Relaxed structures: Sr3Hg2

In Sr3Hg2, every Sr atom was replaced by Na or Ca. Each began in the structure of Sr3Hg2, and the atoms and the lattice relaxed within its symmetry.

Na3Hg2 (P4/mbm), unstable to distortion according to a learned potential, relaxed in PBE:
{"group": "P4/mbm", "cell": {"a": 8.443, "c": 4.129}, "sites": [["Hg", "4g", 0.127, 0.373, 0], ["Na", "2a", 0, 0, 0], ["Na", "4h", 0.1691, 0.6691, 0.5]]}

Ca3Hg2 (P4/mbm), relaxed in PBE:
{"group": "P4/mbm", "cell": {"a": 8.623, "c": 4.154}, "sites": [["Ca", "2a", 0, 0, 0], ["Ca", "4h", 0.1559, 0.6559, 0.5], ["Hg", "4g", 0.1412, 0.3588, 0]]}

Ca3Hg2 (P4/mbm), held on the lattice of Sr3Hg2, relaxed in PBE:
{"group": "P4/mbm", "cell": {"a": 9.115, "c": 4.49}, "sites": [["Ca", "2a", 0, 0, 0], ["Ca", "4h", 0.1545, 0.6545, 0.5], ["Hg", "4g", 0.1455, 0.3545, 0]]}
